Relaxed structures: In2Al2BAs5

In In2Al2BAs5, one In atom in 8 (site 2 of 2) was replaced by Ge, Hf or Pb. All runs used one cell of 40 atoms, in which the atoms and the lattice relaxed.

In2Al2BAs5 (R3m), relaxed in r2SCAN:
{"group": "R3m", "cell": {"a": 4.025, "c": 49.839}, "sites": [["Al", "3a", 0, 0, 0.0569], ["Al", "3a", 0, 0, 0.8435], ["As", "3a", 0, 0, 0.0079], ["As", "3a", 0, 0, 0.1931], ["As", "3a", 0, 0, 0.4066], ["As", "3a", 0, 0, 0.6007], ["As", "3a", 0, 0, 0.7942], ["B", "3a", 0, 0, 0.4483], ["In", "3a", 0, 0, 0.2457], ["In", "3a", 0, 0, 0.653]]}

In2Al2BAs5 (R3m), relaxed in PBEsol:
{"group": "R3m", "cell": {"a": 4.009, "c": 49.763}, "sites": [["Al", "3a", 0, 0, 0.1566], ["Al", "3a", 0, 0, 0.943], ["As", "3a", 0, 0, 0.206], ["As", "3a", 0, 0, 0.3993], ["As", "3a", 0, 0, 0.5931], ["As", "3a", 0, 0, 0.8069], ["As", "3a", 0, 0, 0.9921], ["B", "3a", 0, 0, 0.5515], ["In", "3a", 0, 0, 0.3471], ["In", "3a", 0, 0, 0.7544]]}

In2Al2BAs5 (R3m), relaxed in r2SCAN+rVV10:
{"group": "R3m", "cell": {"a": 4.01, "c": 49.719}, "sites": [["Al", "3a", 0, 0, 0.1565], ["Al", "3a", 0, 0, 0.9431], ["As", "3a", 0, 0, 0.2058], ["As", "3a", 0, 0, 0.3992], ["As", "3a", 0, 0, 0.5934], ["As", "3a", 0, 0, 0.8069], ["As", "3a", 0, 0, 0.9921], ["B", "3a", 0, 0, 0.5516], ["In", "3a", 0, 0, 0.3471], ["In", "3a", 0, 0, 0.7544]]}

Ge substituting for In (site 2 of 2) in In2Al2BAs5 (R3m), 1 in 8, relaxed in r2SCAN:
{"group": "R3m", "cell": {"a": 8.045, "c": 49.561}, "sites": [["Al", "3a", 0, 0, 0.0557], ["Al", "3a", 0, 0, 0.8425], ["Al", "9b", 0.0001, 0.5, 0.0577], ["Al", "9b", 0.0036, 0.5018, 0.844], ["As", "3a", 0, 0, 0.0061], ["As", "3a", 0, 0, 0.1965], ["As", "3a", 0, 0, 0.4074], ["As", "3a", 0, 0, 0.6014], ["As", "3a", 0, 0, 0.7934], ["As", "9b", 0.0014, 0.5007, 0.0083], ["As", "9b", 0.0141, 0.507, 0.7945], ["As", "9b", 0.1669, 0.3338, 0.5257], ["As", "9b", 0.1682, 0.3365, 0.7398], ["As", "9b", 0.1713, 0.3427, 0.9327], ["B", "3a", 0, 0, 0.4493], ["B", "9b", 0.1745, 0.349, 0.7819], ["Ge", "3a", 0, 0, 0.2474], ["In", "3a", 0, 0, 0.6541], ["In", "9b", 0.0049, 0.5024, 0.2449], ["In", "9b", 0.1687, 0.3374, 0.986]]}

Ge substituting for In (site 2 of 2) in In2Al2BAs5 (R3m), 1 in 8, relaxed in PBEsol:
{"group": "R3m", "cell": {"a": 8.012, "c": 49.487}, "sites": [["Al", "3a", 0, 0, 0.0557], ["Al", "3a", 0, 0, 0.8423], ["Al", "9b", 0.0003, 0.5001, 0.0578], ["Al", "9b", 0.004, 0.502, 0.8438], ["As", "3a", 0, 0, 0.006], ["As", "3a", 0, 0, 0.1967], ["As", "3a", 0, 0, 0.4078], ["As", "3a", 0, 0, 0.6016], ["As", "3a", 0, 0, 0.793], ["As", "9b", 0.0019, 0.5009, 0.0083], ["As", "9b", 0.0129, 0.5065, 0.7943], ["As", "9b", 0.167, 0.3339, 0.5257], ["As", "9b", 0.1683, 0.3365, 0.7401], ["As", "9b", 0.1709, 0.3417, 0.9327], ["B", "3a", 0, 0, 0.4497], ["B", "9b", 0.1738, 0.3476, 0.782], ["Ge", "3a", 0, 0, 0.2474], ["In", "3a", 0, 0, 0.6542], ["In", "9b", 0.0057, 0.5028, 0.2448], ["In", "9b", 0.1688, 0.3376, 0.9858]]}

Ge substituting for In (site 2 of 2) in In2Al2BAs5 (R3m), 1 in 8, relaxed in r2SCAN+rVV10:
{"group": "R3m", "cell": {"a": 8.015, "c": 49.431}, "sites": [["Al", "3a", 0, 0, 0.4443], ["Al", "3a", 0, 0, 0.6576], ["Al", "9b", 0.1668, 0.3336, 0.7757], ["Al", "9b", 0.1685, 0.3371, 0.9894], ["As", "3a", 0, 0, 0.0925], ["As", "3a", 0, 0, 0.3034], ["As", "3a", 0, 0, 0.4939], ["As", "3a", 0, 0, 0.7067], ["As", "3a", 0, 0, 0.8985], ["As", "9b", 0.0005, 0.5003, 0.3076], ["As", "9b", 0.0031, 0.5015, 0.0935], ["As", "9b", 0.0091, 0.5046, 0.9006], ["As", "9b", 0.1675, 0.335, 0.8251], ["As", "9b", 0.1733, 0.3466, 0.0389], ["B", "3a", 0, 0, 0.0505], ["B", "9b", 0.0146, 0.5073, 0.0514], ["Ge", "3a", 0, 0, 0.2526], ["In", "3a", 0, 0, 0.8459], ["In", "9b", 0.004, 0.502, 0.8475], ["In", "9b", 0.1692, 0.3385, 0.5885]]}

Hf substituting for In (site 2 of 2) in In2Al2BAs5 (R3m), 1 in 8, spin-polarized, relaxed in r2SCAN:
{"group": "R3m", "cell": {"a": 8.034, "c": 50.03}, "sites": [["Al", "3a", 0, 0, 0.4425], ["Al", "3a", 0, 0, 0.6568], ["Al", "9b", 0.0001, 0.5001, 0.4431], ["Al", "9b", 0.0003, 0.5002, 0.6571], ["As", "3a", 0, 0, 0.0935], ["As", "3a", 0, 0, 0.3072], ["As", "3a", 0, 0, 0.4913], ["As", "3a", 0, 0, 0.7059], ["As", "3a", 0, 0, 0.8994], ["As", "9b", 0.0016, 0.5008, 0.492], ["As", "9b", 0.0016, 0.5008, 0.7061], ["As", "9b", 0.0071, 0.5036, 0.8986], ["As", "9b", 0.1667, 0.3334, 0.6406], ["As", "9b", 0.167, 0.334, 0.4266], ["B", "3a", 0, 0, 0.0519], ["B", "9b", 0.1675, 0.335, 0.385], ["Hf", "3a", 0, 0, 0.2544], ["In", "3a", 0, 0, 0.8473], ["In", "9b", 0.0003, 0.5001, 0.2547], ["In", "9b", 0.1673, 0.3345, 0.1795]]}

Hf substituting for In (site 2 of 2) in In2Al2BAs5 (R3m), 1 in 8, spin-polarized, relaxed in PBEsol:
{"group": "R3m", "cell": {"a": 7.991, "c": 49.979}, "sites": [["Al", "3a", 0, 0, 0.3429], ["Al", "3a", 0, 0, 0.5577], ["Al", "9b", 0.0002, 0.5001, 0.5571], ["Al", "9b", 0.1668, 0.3337, 0.6759], ["As", "3a", 0, 0, 0.1008], ["As", "3a", 0, 0, 0.2938], ["As", "3a", 0, 0, 0.5089], ["As", "3a", 0, 0, 0.6929], ["As", "3a", 0, 0, 0.9069], ["As", "9b", 0, 0.5, 0.6927], ["As", "9b", 0.0009, 0.5004, 0.907], ["As", "9b", 0.1675, 0.335, 0.8415], ["As", "9b", 0.1677, 0.3354, 0.6268], ["As", "9b", 0.1704, 0.3409, 0.4348], ["B", "3a", 0, 0, 0.9484], ["B", "9b", 0.0023, 0.5012, 0.9485], ["Hf", "3a", 0, 0, 0.7453], ["In", "3a", 0, 0, 0.1527], ["In", "9b", 0.0004, 0.5002, 0.7449], ["In", "9b", 0.0012, 0.5006, 0.1539]]}

Hf substituting for In (site 2 of 2) in In2Al2BAs5 (R3m), 1 in 8, spin-polarized, relaxed in r2SCAN+rVV10:
{"group": "R3m", "cell": {"a": 8.001, "c": 49.921}, "sites": [["Al", "3a", 0, 0, 0.3431], ["Al", "3a", 0, 0, 0.5575], ["Al", "9b", 0.1668, 0.3335, 0.8902], ["Al", "9b", 0.1668, 0.3336, 0.6763], ["As", "3a", 0, 0, 0.1006], ["As", "3a", 0, 0, 0.2941], ["As", "3a", 0, 0, 0.5088], ["As", "3a", 0, 0, 0.6929], ["As", "3a", 0, 0, 0.9065], ["As", "9b", 0, 0.5, 0.6928], ["As", "9b", 0.0006, 0.5003, 0.9067], ["As", "9b", 0.1672, 0.3344, 0.6272], ["As", "9b", 0.1675, 0.335, 0.8414], ["As", "9b", 0.1702, 0.3403, 0.4348], ["B", "3a", 0, 0, 0.9482], ["B", "9b", 0.0009, 0.5004, 0.9484], ["Hf", "3a", 0, 0, 0.7455], ["In", "3a", 0, 0, 0.1526], ["In", "9b", 0.0014, 0.5007, 0.1538], ["In", "9b", 0.1669, 0.3338, 0.0785]]}

Pb substituting for In (site 2 of 2) in In2Al2BAs5 (R3m), 1 in 8, relaxed in r2SCAN:
{"group": "R3m", "cell": {"a": 8.067, "c": 50.13}, "sites": [["Al", "3a", 0, 0, 0.0579], ["Al", "3a", 0, 0, 0.8433], ["Al", "9b", 0.167, 0.3341, 0.3902], ["Al", "9b", 0.1686, 0.3373, 0.176], ["As", "3a", 0, 0, 0.0093], ["As", "3a", 0, 0, 0.1892], ["As", "3a", 0, 0, 0.406], ["As", "3a", 0, 0, 0.6006], ["As", "3a", 0, 0, 0.7942], ["As", "9b", 0.001, 0.5005, 0.4068], ["As", "9b", 0.0115, 0.5057, 0.602], ["As", "9b", 0.1668, 0.3336, 0.5264], ["As", "9b", 0.1677, 0.3353, 0.3414], ["As", "9b", 0.1682, 0.3364, 0.127], ["B", "3a", 0, 0, 0.4475], ["B", "9b", 0.0022, 0.5011, 0.4483], ["In", "3a", 0, 0, 0.6528], ["In", "9b", 0.0016, 0.5008, 0.2455], ["In", "9b", 0.0019, 0.501, 0.6543], ["Pb", "3a", 0, 0, 0.2454]]}

Pb substituting for In (site 2 of 2) in In2Al2BAs5 (R3m), 1 in 8, relaxed in PBEsol:
{"group": "R3m", "cell": {"a": 8.035, "c": 50.032}, "sites": [["Al", "3a", 0, 0, 0.3431], ["Al", "3a", 0, 0, 0.5579], ["Al", "9b", 0.167, 0.3341, 0.8903], ["Al", "9b", 0.1684, 0.3368, 0.6759], ["As", "3a", 0, 0, 0.1007], ["As", "3a", 0, 0, 0.2939], ["As", "3a", 0, 0, 0.5092], ["As", "3a", 0, 0, 0.6899], ["As", "3a", 0, 0, 0.9063], ["As", "9b", 0.0009, 0.5004, 0.9071], ["As", "9b", 0.0133, 0.5066, 0.1019], ["As", "9b", 0.1668, 0.3336, 0.0263], ["As", "9b", 0.1676, 0.3352, 0.8414], ["As", "9b", 0.1676, 0.3352, 0.6268], ["B", "3a", 0, 0, 0.9478], ["B", "9b", 0.0011, 0.5006, 0.9485], ["In", "3a", 0, 0, 0.1528], ["In", "9b", 0.0019, 0.5009, 0.1541], ["In", "9b", 0.0027, 0.5013, 0.7452], ["Pb", "3a", 0, 0, 0.7457]]}

Pb substituting for In (site 2 of 2) in In2Al2BAs5 (R3m), 1 in 8, relaxed in r2SCAN+rVV10:
{"group": "R3m", "cell": {"a": 8.036, "c": 50.011}, "sites": [["Al", "3a", 0, 0, 0.1567], ["Al", "3a", 0, 0, 0.9421], ["Al", "9b", 0.0008, 0.5004, 0.9432], ["Al", "9b", 0.004, 0.502, 0.1574], ["As", "3a", 0, 0, 0.2058], ["As", "3a", 0, 0, 0.3994], ["As", "3a", 0, 0, 0.594], ["As", "3a", 0, 0, 0.8107], ["As", "3a", 0, 0, 0.9907], ["As", "9b", 0.0003, 0.5001, 0.8069], ["As", "9b", 0.0021, 0.501, 0.9919], ["As", "9b", 0.0029, 0.5015, 0.2063], ["As", "9b", 0.1672, 0.3343, 0.9265], ["As", "9b", 0.1724, 0.3448, 0.7313], ["B", "3a", 0, 0, 0.5524], ["B", "9b", 0.1676, 0.3353, 0.8849], ["In", "3a", 0, 0, 0.3473], ["In", "9b", 0.1675, 0.335, 0.0879], ["In", "9b", 0.1676, 0.3352, 0.6792], ["Pb", "3a", 0, 0, 0.7547]]}
